Crystal record: RhCo (P-3m1)

The starting structure is that of Co (P6_3/mmc), with 1/2 of the Co replaced by Rh in one ordered arrangement.

Structure relaxed by PBE in the program GPAW. Relaxed separately: the machine-learned potential SevenNet-0.

Computing times, on virtual CPUs of a shared server
Method | k-points | One run
PBE (GPAW) | 16×16×2 | 2.2 min on 8 CPUs
SevenNet-0 | n/a | under 1 s on 1 CPU
One run is the wall time to compute the 8-atom cell from scratch, at fixed geometry with those k-points, plus any analysis of its bands, orbitals and charges, which differs between methods.

The density of states is a broadened average over interpolated bands, and can be 20% or more from the value at the Fermi level itself. Bulk RhCo was computed with one antiparallel order, which can lower its symmetry. At its relaxed geometry under PBE, the parallel order ends about 20 meV per magnetic atom higher, and no other order was tried. The k-mesh alone can make changes of about 3% in the density of states, so its trend here is hardly resolved.

Method | Formation energy (eV/atom) | Volume per atom (Å³) | Bulk modulus (GPa) | Density of states within 0.4 eV of E_F (states/eV per atom)
PBE | 0.050 | 12.79 | n/a | 1.24
SevenNet-0 | 0.072 | 12.74 | 216 | n/a

It has no band gap in PBE, and the states at the Fermi level are mainly Rh d and Co d.

At 0 K, SevenNet-0 finds no imaginary vibration at the zone centre. In PBE it is unstable against its elements.

The crystal is trigonal (P-3m1). Its 8-atom cell in fractional coordinates:
a, b, c = 2.653, 2.653, 16.777 Å; α, β, γ = 90°, 90°, 120°
Co 0.3333 0.6667 0.1927
Co 0.6667 0.3333 0.3073
Co 0.3333 0.6667 0.6927
Co 0.6667 0.3333 0.8073
Rh 0.3333 0.6667 0.4315
Rh 0.6667 0.3333 0.0685
Rh 0.3333 0.6667 0.9315
Rh 0.6667 0.3333 0.5685